Monoclinic LaNbS4 from first principles

This crystal was derived from LaNbO4 (C2/c) by replacing O by S.

VASP relaxed the cell in r2SCAN, with PBE PAW potentials (S, Nb_sv, La), a 520 eV cutoff, Gaussian smearing of 0.1 eV. A copy was also relaxed with PBEsol (VASP).

Computing times, on virtual CPUs of a shared Intel Xeon server
Method | k-points | One run
r2SCAN (VASP) | 5×5×6 | 2.8 min on 16 CPUs
PBEsol (VASP) | 5×5×6 | 3.7 min on 6 CPUs
One run is the wall time to compute the 12-atom cell from scratch, at fixed geometry with those k-points, plus any analysis of its bands, orbitals and charges, which differs between methods.

The formation energy's elemental references include the S8 molecule.

The crystal is monoclinic (C2/c). Its primitive cell in POSCAR format:
LaNbS4
1.0
4.0868 -6.9181 0.0574
4.0868 6.9181 0.0574
-3.7537 0 4.9503
S Nb La
8 2 2
Direct
0.7953 0.7265 0.2786
0.2735 0.2047 0.2214
0.2047 0.2735 0.7214
0.7265 0.7953 0.7786
0.0748 0.6626 0.8655
0.3374 0.9252 0.6345
0.9252 0.3374 0.1345
0.6626 0.0748 0.3655
0.086 0.914 0.75
0.914 0.086 0.25
0.6285 0.3715 0.75
0.3715 0.6285 0.25

Band gap (eV): r2SCAN gives 0.79, PBEsol gives 0.31
Formation energy (eV/atom): r2SCAN gives −1.625, PBEsol gives −1.408
Volume per atom (Å³): r2SCAN gives 23.58, PBEsol gives 22.59
Harmonic-mean electron mass (m_e): r2SCAN gives 0.527, PBEsol gives 0.382
Harmonic-mean hole mass (m_e): r2SCAN gives 0.50
Highest TO phonon at Γ (cm⁻¹): PBEsol gives 416

In r2SCAN the gap is indirect; the valence edge is mainly S p; the conduction edge is mainly Nb d. The machine-learned potential SevenNet-0 has no result, as it relaxes the crystal to another structure.

At 0 K, PBEsol finds no imaginary vibration at the zone centre.